Relaxed structures: TiNbAl6

In TiNbAl6 at 8 GPa, every Nb atom was replaced by Mo or Ta. Each began in the structure of TiNbAl6, and the atoms and the lattice relaxed at 8 GPa within its symmetry.

TiNbAl6 (Cmme), at 8 GPa, relaxed in optPBE-vdW (VASP):
{"group": "Cmme", "cell": {"a": 5.341, "b": 8.476, "c": 10.679}, "sites": [["Al", "4a", 0.25, 0, 0], ["Al", "4b", 0.25, 0, 0.5], ["Al", "4g", 0, 0.25, 0.1275], ["Al", "4g", 0, 0.25, 0.6231], ["Al", "8l", 0.25, 0, 0.251], ["Nb", "4g", 0, 0.25, 0.8754], ["Ti", "4g", 0, 0.25, 0.3758]]}

TiMoAl6 (Cmme), at 8 GPa, relaxed in r2SCAN (VASP):
{"group": "Cmme", "cell": {"a": 5.275, "b": 8.255, "c": 10.547}, "sites": [["Al", "4a", 0.25, 0, 0], ["Al", "4b", 0.25, 0, 0.5], ["Al", "4g", 0, 0.25, 0.3727], ["Al", "4g", 0, 0.25, 0.8758], ["Al", "8l", 0.25, 0, 0.2497], ["Mo", "4g", 0, 0.25, 0.6197], ["Ti", "4g", 0, 0.25, 0.1276]]}

TiMoAl6 (Cmme), at 8 GPa, relaxed in PBEsol (VASP):
{"group": "Cmme", "cell": {"a": 5.265, "b": 8.25, "c": 10.528}, "sites": [["Al", "4a", 0.25, 0, 0], ["Al", "4b", 0.25, 0, 0.5], ["Al", "4g", 0, 0.25, 0.3728], ["Al", "4g", 0, 0.25, 0.8759], ["Al", "8l", 0.25, 0, 0.2497], ["Mo", "4g", 0, 0.25, 0.6202], ["Ti", "4g", 0, 0.25, 0.1276]]}

TiMoAl6 (Cmme), at 8 GPa, relaxed in optPBE-vdW (VASP):
{"group": "Cmme", "cell": {"a": 5.307, "b": 8.324, "c": 10.612}, "sites": [["Al", "4a", 0.25, 0, 0], ["Al", "4b", 0.25, 0, 0.5], ["Al", "4g", 0, 0.25, 0.3726], ["Al", "4g", 0, 0.25, 0.876], ["Al", "8l", 0.25, 0, 0.2496], ["Mo", "4g", 0, 0.25, 0.6199], ["Ti", "4g", 0, 0.25, 0.1277]]}

TaTiAl6 (Cmme), at 8 GPa, relaxed in r2SCAN (VASP):
{"group": "Cmme", "cell": {"a": 5.313, "b": 8.382, "c": 10.623}, "sites": [["Al", "4a", 0.25, 0, 0], ["Al", "4b", 0.25, 0, 0.5], ["Al", "4g", 0, 0.25, 0.1276], ["Al", "4g", 0, 0.25, 0.6228], ["Al", "8l", 0.25, 0, 0.2509], ["Ta", "4g", 0, 0.25, 0.8753], ["Ti", "4g", 0, 0.25, 0.3755]]}

TaTiAl6 (Cmme), at 8 GPa, relaxed in PBEsol (VASP):
{"group": "Cmme", "cell": {"a": 5.304, "b": 8.376, "c": 10.603}, "sites": [["Al", "4a", 0.25, 0, 0], ["Al", "4b", 0.25, 0, 0.5], ["Al", "4g", 0, 0.25, 0.3722], ["Al", "4g", 0, 0.25, 0.8775], ["Al", "8l", 0.25, 0, 0.2489], ["Ta", "4g", 0, 0.25, 0.6247], ["Ti", "4g", 0, 0.25, 0.1246]]}

TaTiAl6 (Cmme), at 8 GPa, relaxed in optPBE-vdW (VASP):
{"group": "Cmme", "cell": {"a": 5.346, "b": 8.453, "c": 10.687}, "sites": [["Al", "4a", 0.25, 0, 0], ["Al", "4b", 0.25, 0, 0.5], ["Al", "4g", 0, 0.25, 0.128], ["Al", "4g", 0, 0.25, 0.6223], ["Al", "8l", 0.25, 0, 0.2511], ["Ta", "4g", 0, 0.25, 0.8752], ["Ti", "4g", 0, 0.25, 0.3754]]}
